Relaxed structures: SnGe4Te5

Films of SnGe4Te5 with (010) faces were cut to different thicknesses. Each has the bulk's composition, and bare surfaces. Indices refer to the conventional cell of the ordered crystal (Cm). On the cubic axes of the simpler crystal in which Ge and Sn aren't told apart, (010) is of the type {110}. The in-plane lattice was held at the bulk's, and all atoms relaxed.

The (010) surface of SnGe4Te5 (Cm), 4.2 Å film, relaxed in PBEsol (GPAW):
20
Lattice="17.4252 -0.0071 0 -0.9574 7.3583 0 0 0 15.1034" pbc="T T F"
Te 8.575 0.179 6.419
Te 1.564 1.586 6.373
Te 11.983 2.995 6.412
Te 4.585 4.557 6.373
Te 15.011 5.969 6.376
Sn 9.819 5.251 6.74
Ge 14.003 0.79 6.947
Ge 6.584 2.341 6.949
Ge -0.405 3.759 6.953
Ge 2.611 6.735 6.955
Ge 3.089 3.056 8.148
Ge 0.074 0.08 8.15
Ge 13.525 4.469 8.156
Ge 6.105 6.02 8.154
Sn 10.298 1.571 8.363
Te 5.064 0.878 8.73
Te 15.49 2.29 8.727
Te 8.097 3.858 8.684
Te 1.085 5.265 8.73
Te 11.504 6.674 8.691

The (010) surface of SnGe4Te5 (Cm), 6.3 Å film, relaxed in PBEsol (GPAW):
30
Lattice="17.4252 -0.0071 0 -0.9574 7.3583 0 0 0 17.2067" pbc="T T F"
Te 8.452 0.256 6.532
Te 11.896 3.156 6.507
Sn 9.992 5.159 6.458
Te 1.494 1.7 6.594
Te 4.53 4.663 6.603
Te 14.914 6.083 6.613
Ge 14.124 0.604 6.688
Ge -0.285 3.541 6.698
Ge 2.749 6.504 6.722
Ge 6.769 2.174 6.784
Ge -0.006 0.161 8.603
Te 4.993 0.899 8.603
Sn 10.284 1.669 8.603
Te 15.374 2.319 8.603
Ge 3.039 3.122 8.603
Te 8.154 3.963 8.603
Ge 13.396 4.533 8.603
Te 0.979 5.278 8.603
Ge 6.093 6.1 8.603
Te 11.415 6.759 8.603
Ge 6.769 2.174 10.423
Ge 14.124 0.604 10.519
Ge -0.285 3.541 10.509
Ge 2.749 6.504 10.484
Te 1.494 1.7 10.613
Te 4.53 4.663 10.604
Te 14.914 6.083 10.593
Te 8.452 0.256 10.675
Te 11.896 3.156 10.699
Sn 9.992 5.159 10.749

The (010) surface of SnGe4Te5 (Cm), 8.4 Å film, relaxed in PBEsol (GPAW):
40
Lattice="17.4252 -0.0071 0 -0.9574 7.3583 0 0 0 19.3101" pbc="T T F"
Te 8.468 0.172 6.345
Te 11.981 3.119 6.319
Te 1.512 1.643 6.422
Te 4.532 4.593 6.423
Te 14.964 6.048 6.417
Sn 9.895 5.21 6.67
Ge 14.067 0.751 6.865
Ge 6.65 2.223 6.865
Ge -0.348 3.684 6.888
Ge 2.689 6.645 6.89
Ge 0.086 0.063 8.234
Sn 10.312 1.572 8.237
Ge 3.111 3.006 8.234
Ge 13.519 4.468 8.203
Ge 6.139 5.975 8.208
Te 8.077 3.857 8.626
Te 5.045 0.894 8.697
Te 15.438 2.342 8.69
Te 1.051 5.3 8.684
Te 11.476 6.759 8.659
Te 1.53 1.621 10.626
Te 4.566 4.573 10.613
Te 14.959 6.021 10.621
Te 8.556 0.178 10.684
Te 11.955 3.079 10.651
Ge 13.997 0.789 11.107
Ge 6.618 2.296 11.102
Ge -0.393 3.742 11.076
Sn 9.833 5.251 11.073
Ge 2.632 6.685 11.076
Ge 0.131 0.005 12.422
Ge 3.167 2.966 12.42
Ge 13.589 4.43 12.445
Ge 6.171 5.902 12.445
Sn 10.374 1.531 12.64
Te 5.01 0.914 12.887
Te 15.442 2.369 12.893
Te 1.033 5.322 12.888
Te 7.989 3.852 12.965
Te 11.502 6.798 12.991
